Computed properties of TaNb2 (Fd-3m)

This crystal was built from TaV2 (Fd-3m) by replacing V by Nb.

The geometry is from PBEsol (420 eV cutoff) under symmetry constraints. Values from the machine-learned potential PET-MAD-S 1.6 follow a separate relaxation.

Computing times, on virtual CPUs of a shared Intel Xeon (Granite Rapids) server
Method | k-points | One run
PBEsol | 10×10×10 | 27 s on 1 CPU
r2SCAN | 10×10×10 | 20 s on 1 CPU
PET-MAD-S 1.6 | n/a | under 1 s on 1 CPU
One run is the wall time to compute the 6-atom cell from scratch, at fixed geometry with those k-points, plus any analysis of its bands, orbitals and charges, which differs between methods.

The plasma energy is the unscreened one, from the bands' slopes on the Fermi surface, which was sampled on a fine grid of its own, and not on the k-mesh. It is not the plasmon's energy, which is shifted by transitions between bands. Among metals that have been measured, Drude fits to optical data mostly come within 10% of such values for simple and noble metals. They are up to about 40% lower for transition metals and their compounds, and lower still for strongly correlated ones. Spin-orbit coupling can matter with Ta: in tests on metals with 5d elements, it lowered the plasma energy by 5% typically and 17% at most. The resistivity is only the part that phonons cause in a perfect, ordered crystal, by the Boltzmann equation with harmonic phonons and no thermal expansion. In tests, half of 39 compounds measured 1.2 to 2 times PBEsol's, in part from their defects. A third measured more, carbides often several times as much, and a few somewhat less. Spin-orbit coupling is left out, and can matter with Ta: in tests with Ta, W, Re, Ir and Pt, leaving it out put the resistivity 4 to 36% low.

The crystal is cubic, Fd-3m (No. 227, origin choice 1), with a = 7.573 Å. Its sites are Nb 16c (0.125, 0.125, 0.125); Ta 8b (0, 0, 1/2).

Method | Formation energy (eV/atom) | Volume per atom (Å³) | Resistivity from phonons at 300 K (mean over directions), in μΩ cm | Drude plasma energy (mean over directions), in eV
PBEsol | 0.124 | 18.10 | 24.9 | 4.36
PET-MAD-S 1.6 | 0.134 | 18.39 | n/a | n/a

It has no band gap in PBEsol, and the states at the Fermi level are mainly Nb d and Ta d.

At 0 K, PBEsol finds no imaginary vibration in a supercell of 48 atoms. In PBEsol it is unstable against its elements.